Computed properties of HfPtAu7 (Imm2)

HfPtAu7 was derived from TiPt8 (I4/mmm) by replacing 87.5% of the Pt by Au in an ordered pattern, then replacing Ti by Hf.

r2SCAN: meta-GGA DFT, gave the structure
HSE06: hybrid DFT, relaxed for itself
PBEsol: plane-wave DFT, relaxed for itself
SevenNet-0: machine-learned potential, relaxed for itself

Computing times, on virtual CPUs of a shared AMD EPYC server
Method | k-points | One run
r2SCAN | 8×8×8 | 2.3 min on 2 CPUs
PBEsol | 8×8×8 | 3.1 min on 1 CPU
r2SCAN+SOC | 8×8×8 | 3.3 min on 8 CPUs
HSE06 | 8×8×8 | 2.4 min on 16 CPUs
SevenNet-0 | n/a | under 1 s on 1 CPU
One run is the wall time to compute the 9-atom cell from scratch, at fixed geometry with those k-points, plus any analysis of its bands, orbitals and charges, which differs between methods.

r2SCAN: This metal's shear constants change too much with the k-mesh or smearing to give. HSE06 tends to make a metal's bands too wide and its moments too large, so a GGA is often nearer to measurement. The density of states is a broadened average over interpolated bands, and can be 20% or more from the value at the Fermi level itself.

data_HfPtAu7
_symmetry_space_group_name_H-M 'Imm2'
_symmetry_Int_Tables_number 44
_cell_length_a 4.161
_cell_length_b 8.632
_cell_length_c 8.823
_cell_angle_alpha 90
_cell_angle_beta 90
_cell_angle_gamma 90
loop_
_atom_site_label
_atom_site_fract_x
_atom_site_fract_y
_atom_site_fract_z
Hf1 0 0 0.9889
Au1 0 0.3309 0.3346
Au2 0 0.3366 0.6587
Au3 0 0.3348 0.0041
Au4 0 0 0.3304
Pt1 0 0 0.6857

At 0 K, PBEsol finds no imaginary vibration at the zone centre.

Property | r2SCAN | HSE06 | PBEsol | SevenNet-0
Formation energy (eV/atom) | −0.217 | −0.214 | −0.219 | −0.289
Volume per atom (Å³) | 17.61 | 17.60 | 17.11 | 18.04
Bulk modulus (GPa) | 154 | n/a | 176 | 138
Density of states at E_F (states/eV per atom) | 0.45 | 0.32 | 0.49 | n/a
Shear modulus (GPa) | n/a | n/a | 25 | 12
Debye temperature from elasticity (K) | n/a | n/a | 150 | 105
Highest phonon at Γ (cm⁻¹) | n/a | n/a | 146 | 130

It has no band gap in r2SCAN. It has none in HSE06 either.